Relaxed structures: TaNb3As4Se4

Hydrostatic pressure was applied to TaNb3As4Se4. The atoms and the lattice relaxed at each pressure.

TaNb3As4Se4 (C2), at 2.5 GPa, relaxed in r2SCAN:
{"group": "C2", "cell": {"a": 6.224, "b": 12.233, "c": 6.223, "beta": 109.44}, "sites": [["As", "4c", 0.122, 0, 0.8776], ["As", "4c", 0.1224, 0.5006, 0.3781], ["Nb", "2a", 0, 0.3793, 0], ["Nb", "2a", 0, 0.6212, 0], ["Nb", "2b", 0, 0.8785, 0.5], ["Se", "4c", 0.2487, 0.2115, 0.2504], ["Se", "4c", 0.2488, 0.2873, 0.7488], ["Ta", "2b", 0, 0.1221, 0.5]]}

TaNb3As4Se4 (C2), at 2.5 GPa, relaxed in PBEsol:
{"group": "C2", "cell": {"a": 6.149, "b": 12.232, "c": 6.148, "beta": 110.69}, "sites": [["As", "4c", 0.1216, 0.5003, 0.3785], ["As", "4c", 0.1216, 0.9999, 0.8784], ["Nb", "2a", 0, 0.3777, 0], ["Nb", "2a", 0, 0.6227, 0], ["Nb", "2b", 0, 0.877, 0.5], ["Se", "4c", 0.2489, 0.2098, 0.2504], ["Se", "4c", 0.2494, 0.2893, 0.7495], ["Ta", "2b", 0, 0.1239, 0.5]]}

TaNb3As4Se4 (C2), at 5 GPa, relaxed in r2SCAN:
{"group": "C2", "cell": {"a": 6.183, "b": 12.179, "c": 6.182, "beta": 109.59}, "sites": [["As", "4c", 0.1215, 0, 0.8783], ["As", "4c", 0.1217, 0.5005, 0.3786], ["Nb", "2a", 0, 0.3791, 0], ["Nb", "2a", 0, 0.6214, 0], ["Nb", "2b", 0, 0.8784, 0.5], ["Se", "4c", 0.2488, 0.211, 0.2504], ["Se", "4c", 0.2488, 0.288, 0.7488], ["Ta", "2b", 0, 0.1223, 0.5]]}

TaNb3As4Se4 (C2), at 5 GPa, relaxed in PBEsol:
{"group": "C2", "cell": {"a": 6.109, "b": 12.182, "c": 6.107, "beta": 110.85}, "sites": [["As", "4c", 0.1209, 0.5003, 0.379], ["As", "4c", 0.1212, 0.9999, 0.879], ["Nb", "2a", 0, 0.3773, 0], ["Nb", "2a", 0, 0.6231, 0], ["Nb", "2b", 0, 0.8766, 0.5], ["Se", "4c", 0.2489, 0.2092, 0.2503], ["Se", "4c", 0.2495, 0.29, 0.7495], ["Ta", "2b", 0, 0.1242, 0.5]]}

TaNb3As4Se4 (C2), at 10 GPa, relaxed in r2SCAN:
{"group": "C2", "cell": {"a": 6.106, "b": 12.091, "c": 6.105, "beta": 109.87}, "sites": [["As", "4c", 0.1204, 0, 0.8795], ["As", "4c", 0.1205, 0.5004, 0.3797], ["Nb", "2a", 0, 0.3787, 0], ["Nb", "2a", 0, 0.6219, 0], ["Nb", "2b", 0, 0.878, 0.5], ["Se", "4c", 0.2489, 0.21, 0.2503], ["Se", "4c", 0.249, 0.289, 0.749], ["Ta", "2b", 0, 0.1226, 0.5]]}

TaNb3As4Se4 (C2), at 10 GPa, relaxed in PBEsol:
{"group": "C2", "cell": {"a": 6.035, "b": 12.095, "c": 6.032, "beta": 111.13}, "sites": [["As", "4c", 0.1199, 0.5002, 0.3799], ["As", "4c", 0.1203, 0.9999, 0.8801], ["Nb", "2a", 0, 0.3765, 0], ["Nb", "2a", 0, 0.6239, 0], ["Nb", "2b", 0, 0.8759, 0.5], ["Se", "4c", 0.249, 0.2081, 0.2502], ["Se", "4c", 0.2496, 0.2912, 0.7497], ["Ta", "2b", 0, 0.1248, 0.5]]}
